Relaxed structures: Y2Au3Si

Biaxial strain was applied to Y2Au3Si in the (100) plane. Positive strain is tensile. Indices refer to the conventional cell of the ordered crystal (Pmm2). The atoms and the rest of the lattice relaxed, so that the only stress is the imposed one.

Y2Au3Si (Pmm2), unstable to distortion according to a learned potential, relaxed in PBEsol (VASP):
{"group": "Pmm2", "cell": {"a": 3.508, "b": 4.37, "c": 7.932}, "sites": [["Au", "1c", 0.5, 0, 0.335], ["Au", "1c", 0.5, 0, 0.6769], ["Au", "1d", 0.5, 0.5, 0.1344], ["Si", "1d", 0.5, 0.5, 0.8208], ["Y", "1a", 0, 0, 0.9961], ["Y", "1b", 0, 0.5, 0.4909]]}

Y2Au3Si (Pmm2), +0.5% biaxial strain in the (100) plane, relaxed in r2SCAN (VASP):
{"group": "Pmm2", "cell": {"a": 3.571, "b": 4.405, "c": 8.032}, "sites": [["Au", "1c", 0.5, 0, 0.3352], ["Au", "1c", 0.5, 0, 0.6774], ["Au", "1d", 0.5, 0.5, 0.1333], ["Si", "1d", 0.5, 0.5, 0.821], ["Y", "1a", 0, 0, 0.995], ["Y", "1b", 0, 0.5, 0.4922]]}

Y2Au3Si (Pmm2), +0.5% biaxial strain in the (100) plane, relaxed in PBEsol (VASP):
{"group": "Pmm2", "cell": {"a": 3.488, "b": 4.394, "c": 7.97}, "sites": [["Au", "1c", 0.5, 0, 0.3349], ["Au", "1c", 0.5, 0, 0.6769], ["Au", "1d", 0.5, 0.5, 0.1348], ["Si", "1d", 0.5, 0.5, 0.8209], ["Y", "1a", 0, 0, 0.9962], ["Y", "1b", 0, 0.5, 0.4904]]}

Y2Au3Si (Pmm2), +1% biaxial strain in the (100) plane, relaxed in r2SCAN (VASP):
{"group": "Pmm2", "cell": {"a": 3.553, "b": 4.427, "c": 8.071}, "sites": [["Au", "1c", 0.5, 0, 0.3351], ["Au", "1c", 0.5, 0, 0.6772], ["Au", "1d", 0.5, 0.5, 0.1336], ["Si", "1d", 0.5, 0.5, 0.8212], ["Y", "1a", 0, 0, 0.995], ["Y", "1b", 0, 0.5, 0.492]]}

Y2Au3Si (Pmm2), +1% biaxial strain in the (100) plane, relaxed in PBEsol (VASP):
{"group": "Pmm2", "cell": {"a": 3.467, "b": 4.416, "c": 8.009}, "sites": [["Au", "1c", 0.5, 0, 0.3348], ["Au", "1c", 0.5, 0, 0.6767], ["Au", "1d", 0.5, 0.5, 0.1353], ["Si", "1d", 0.5, 0.5, 0.8211], ["Y", "1a", 0, 0, 0.9963], ["Y", "1b", 0, 0.5, 0.4899]]}

Y2Au3Si (Pmm2), +1.5% biaxial strain in the (100) plane, relaxed in r2SCAN (VASP):
{"group": "Pmm2", "cell": {"a": 3.536, "b": 4.449, "c": 8.111}, "sites": [["Au", "1c", 0.5, 0, 0.3351], ["Au", "1c", 0.5, 0, 0.6771], ["Au", "1d", 0.5, 0.5, 0.134], ["Si", "1d", 0.5, 0.5, 0.8213], ["Y", "1a", 0, 0, 0.9949], ["Y", "1b", 0, 0.5, 0.4917]]}

Y2Au3Si (Pmm2), +1.5% biaxial strain in the (100) plane, relaxed in PBEsol (VASP):
{"group": "Pmm2", "cell": {"a": 3.444, "b": 4.437, "c": 8.049}, "sites": [["Au", "1c", 0.5, 0, 0.3347], ["Au", "1c", 0.5, 0, 0.6766], ["Au", "1d", 0.5, 0.5, 0.1358], ["Si", "1d", 0.5, 0.5, 0.8213], ["Y", "1a", 0, 0, 0.9964], ["Y", "1b", 0, 0.5, 0.4894]]}

Y2Au3Si (Pmm2), +1.5% biaxial strain in the (100) plane, other dimensions held, relaxed in r2SCAN (VASP):
{"group": "Pmm2", "cell": {"a": 3.587, "b": 4.449, "c": 8.111}, "sites": [["Au", "1c", 0.5, 0, 0.3351], ["Au", "1c", 0.5, 0, 0.6773], ["Au", "1d", 0.5, 0.5, 0.1334], ["Si", "1d", 0.5, 0.5, 0.8212], ["Y", "1a", 0, 0, 0.995], ["Y", "1b", 0, 0.5, 0.492]]}

Y2Au3Si (Pmm2), +1.5% biaxial strain in the (100) plane, other dimensions held, relaxed in PBEsol (VASP):
{"group": "Pmm2", "cell": {"a": 3.508, "b": 4.437, "c": 8.049}, "sites": [["Au", "1c", 0.5, 0, 0.3348], ["Au", "1c", 0.5, 0, 0.677], ["Au", "1d", 0.5, 0.5, 0.1348], ["Si", "1d", 0.5, 0.5, 0.8211], ["Y", "1a", 0, 0, 0.9964], ["Y", "1b", 0, 0.5, 0.49]]}
